Computed properties of LaAlTeSe (P1)

This crystal was built from LaAlTe2 (Pm) by making a 2 + 2 superlattice of Te and Se (010) planes (on the ordered crystal's own axes).

Method
The geometry is from r2SCAN (VASP, 450 eV cutoff). Single-point runs followed with the hybrid HSE06 (VASP). Values from PBEsol (VASP) and the machine-learned potential PET-OMAD-S follow a separate relaxation.

Computing times, on virtual CPUs of a shared AMD EPYC server
Method | k-points | One run
r2SCAN (VASP) | 7×5×3 | 3.2 min on 6 CPUs
PBEsol (VASP) | 7×5×3 | 3.8 min on 1 CPU
HSE06 (VASP) | 4×3×2 | 3.6 min on 8 CPUs
PET-OMAD-S | n/a | under 1 s on 1 CPU
One run is the wall time to compute the 8-atom cell from scratch, at fixed geometry with those k-points, plus any analysis of its bands, orbitals and charges, which differs between methods.

Spin-orbit coupling is left out of the properties listed below, though the crystal holds Te.

Properties
Property | r2SCAN | HSE06 | PBEsol | PET-OMAD-S
Band gap (eV) | 0.50 | 0.65 | 0.18 | n/a
Formation energy (eV/atom) | −1.384 | n/a | −1.213 | −1.160
Volume per atom (Å³) | 27.38 | n/a | 26.04 | 26.29
Bulk modulus (GPa) | 55 | n/a | 59 | 52
Harmonic-mean electron mass (m_e) | 0.427 | n/a | n/a | n/a
Harmonic-mean hole mass (m_e) | 0.22 | n/a | n/a | n/a
Shear modulus (GPa) | 35 | n/a | 37 | 28
Debye temperature from elasticity (K) | 272 | n/a | 278 | 245

In r2SCAN the gap is indirect; the conduction edge is mainly La d and La f. PBEsol+D3(BJ) in the program GPAW has no result, as it didn't converge within the allowed steps.

Stability
At 0 K, PBEsol finds no imaginary vibration at the zone centre.

Structure
The crystal is triclinic (P1). Its primitive cell in POSCAR format:
LaAlTeSe
1.0
1.5097 -4.1339 -0.0022
-6.1683 0.0069 0.0018
0.0025 -0.0038 -8.5922
Al Se Te La
2 2 2 2
Direct
0.673 0.577 0.7589
0.6645 0.6069 0.24
0.3162 0.5906 0.9955
0.5795 0.1593 0.7531
0.2799 0.5815 0.5038
0.584 0.1586 0.248
0.0156 0.004 0.9899
0.0016 0.0025 0.5107